Magnetic moments of Mn3PbSO8 (Fdd2)

The starting structure is that of Cu3PbTeO8 (Fdd2), with Cu replaced by Mn, and Te replaced by S.

VASP relaxed the atoms and the lattice in PBE+U, with PBE PAW potentials (O, S, Mn_pv, Pb_d), a 520 eV cutoff, Gaussian smearing of 0.05 eV, U = 3.9 eV on Mn d and 5×5×5 k-points along the computed cell's own vectors. r2SCAN was run once at that geometry, with no U, from the same starting spins. The spins are collinear and spin–orbit coupling is left out, so no moment has an orbital part. An atom's moment is the part within a sphere round it, so the atoms' moments needn't add up to the cell's. In a test, such moments on V to Ni lay typically 0.2 to 0.4 μB from measured ordered moments. In a test, a search of spin orders like the one below ended with antiparallel spins for three in four known antiferromagnets, and with parallel ones for seven in eight ferromagnets.

Computing times, on virtual CPUs of a shared server
Method | k-points | Work | Runs | Total CPU time
PBE+U (VASP) | 5×5×5 | 1 cell of 26 atoms, relaxed | 8 | 8 h
r2SCAN (VASP) | 5×5×5 | 1 cell of 26 atoms, fixed geometry | 1 | 3.2 h
A total includes any relaxation, mostly from another method's geometry, and further runs for band edges, spin states, other properties or references, whose cells and meshes can differ.

A machine-learned potential finds that the relaxed structure, once disturbed, distorts and gains about 202 meV per atom or more. The PBE+U formation energy is against the pure elements, each relaxed by the same method but with no U on Mn. It includes the fitted corrections of Wang et al. (2021) that the Materials Project uses: −0.687 eV for each O and −1.668 eV for each Mn. In a test on known compounds, such values lay typically 0.05 eV per atom from measured enthalpies, and over 0.18 in one case of ten. It doesn't show whether the crystal is stable against other compounds.

Property | Method and value
Net spin moment of the 26-atom cell | PBE+U gives 0.00 μB, r2SCAN gives 0.00 μB
Formation energy | PBE+U gives −1.576 eV/atom
Volume | PBE+U gives 13.37 Å³ per atom

In PBE+U the state given has antiparallel spins that cancel, and a gap at the computed k-points. Its spins started with sizes of 5 μB on Mn. The crystal was first relaxed from a start with parallel spins, and two other patterns of signs were then tried at that geometry. The lower lay 43 meV per atom of Mn below the first state, so it was relaxed in its turn and is the one given. The first had parallel spins, with a net moment of 26.00 μB for this cell. An order that wasn't tried may lie lower. The relaxation kept the symmetry of the atoms and their starting spins. Any distortions of under 0.02 Å were then averaged out.

The crystal is orthorhombic (Fdd2). Its 26-atom cell in extended XYZ format, in Å:
26
Lattice="2.7103 5.0065 0 -2.7103 5.0065 0 2.7103 0 12.8114" pbc="T T T"
O 2.131 8.713 10.38
O 0.58 6.306 10.38
O -0.776 6.21 3.974
O 0.776 3.803 3.974
O -0.802 3.485 1.419
O 0.802 6.528 1.419
O 2.157 5.989 7.824
O 3.264 4.024 7.824
O -0.278 8.533 0.156
O 0.278 1.48 0.156
O 1.633 1.024 6.562
O 1.077 3.983 6.562
O 1.997 3.534 11.866
O 3.423 6.479 11.866
O 2.068 6.037 5.46
O 0.642 8.982 5.46
S 1.355 7.51 0.325
S 2.71 5.007 6.73
Mn 1.355 7.51 11.635
Mn 0 5.007 5.23
Mn 0 5.007 11.624
Mn 1.355 2.503 5.219
Mn 0 5.007 0.431
Mn 1.355 7.51 6.837
Pb 2.71 5.007 3.089
Pb 1.355 2.503 9.495

Spin moments in μB, in the same order of atoms:
PBE+U: 0.00 0.00 0.00 0.00 0.02 0.02 −0.02 −0.02 0.01 0.01 −0.02 −0.02 0.04 0.04 −0.04 −0.04 0.02 −0.02 3.81 −3.81 −3.81 3.81 4.54 −4.54 0.00 0.00
r2SCAN: 0.00 0.00 0.00 0.00 0.04 0.04 −0.04 −0.04 0.02 0.02 −0.02 −0.02 0.05 0.05 −0.05 −0.05 0.03 −0.03 3.65 −3.65 −3.62 3.62 4.42 −4.42 −0.01 0.01